Relaxed structures: TiNbSi2

The amount of As in strained TiNbSi2 was varied, by putting it in place of one Si atom in cells of 32, 20 and 8 atoms. In each cell the atoms and the lattice normal to the strained plane relaxed.

TiNbSi2 (Immm), under +0.5% of biaxial strain in the (001) plane (on the ordered crystal's own axes), relaxed in PBEsol (VASP):
{"group": "Immm", "cell": {"a": 3.554, "b": 4.497, "c": 7.467}, "sites": [["Nb", "2a", 0, 0, 0], ["Si", "4j", 0, 0.5, 0.2454], ["Ti", "2c", 0, 0, 0.5]]}

As substituting for Si in TiNbSi2 (Immm), under +0.5% of biaxial strain in the (001) plane (on the ordered crystal's own axes), 6.25% As, relaxed in PBEsol (VASP):
{"group": "Fmm2", "cell": {"a": 8.994, "b": 14.217, "c": 14.942}, "sites": [["As", "4a", 0, 0, 0.3958], ["Nb", "8b", 0.25, 0.25, 0.2766], ["Nb", "8c", 0, 0.1242, 0.0295], ["Nb", "8c", 0, 0.126, 0.5251], ["Nb", "8d", 0.2485, 0, 0.7767], ["Si", "4a", 0, 0, 0.1551], ["Si", "4a", 0, 0, 0.6506], ["Si", "4a", 0, 0, 0.8989], ["Si", "8c", 0, 0.2479, 0.8982], ["Si", "8c", 0, 0.2494, 0.6527], ["Si", "16e", 0.2261, 0.1257, 0.9027], ["Si", "16e", 0.2478, 0.1251, 0.6483], ["Ti", "8b", 0.25, 0.25, 0.0243], ["Ti", "8c", 0, 0.1238, 0.7718], ["Ti", "8c", 0, 0.1269, 0.2747], ["Ti", "8d", 0.2493, 0, 0.5242]]}

As substituting for Si in TiNbSi2 (Immm), under +0.5% of biaxial strain in the (001) plane (on the ordered crystal's own axes), 10% As, relaxed in PBEsol (VASP):
20
Lattice="-2.2485 -5.3315 -3.7307 2.2485 5.3315 -3.7307 6.7456 -1.7772 -3.7307" pbc="T T T"
Si 4.269 -1.777 -9.372
Si 6.427 -0.041 -9.298
Nb 4.267 -3.575 -7.486
Nb 4.271 0.021 -7.486
Ti 6.475 -1.805 -7.37
Ti 2.062 -1.75 -7.37
Ti 6.511 1.744 -7.448
Si 1.755 -3.551 -5.631
Si -0.295 -1.782 -5.567
Si 1.65 0.014 -5.62
Si 6.782 -0.003 -5.631
Si 4.359 1.818 -5.568
As 4.269 -1.777 -5.548
Nb 2.041 -1.758 -3.815
Nb 6.496 -1.796 -3.815
Nb 2.02 1.777 -3.819
Ti 4.276 0.033 -3.717
Ti -0.228 -3.554 -3.633
Si 0.142 -1.792 -1.89
Si 2.087 0.005 -1.836

As substituting for Si in TiNbSi2 (Immm), under +0.5% of biaxial strain in the (001) plane (on the ordered crystal's own axes), 25% As, relaxed in PBEsol (VASP):
8
Lattice="-2.2485 -1.7772 3.7401 -2.2485 -1.7772 -3.7401 4.4971 -3.5544 0" pbc="T T T"
Si -0.228 -1.777 -1.911
As 2.02 -3.554 -1.811
Ti 2.047 -5.338 0.018
Nb -0.247 -3.56 -0.019
Nb 4.288 -3.549 -0.019
Ti 1.994 -1.77 0.018
Si 2.02 -3.554 1.827
Si -0.228 -1.777 1.897
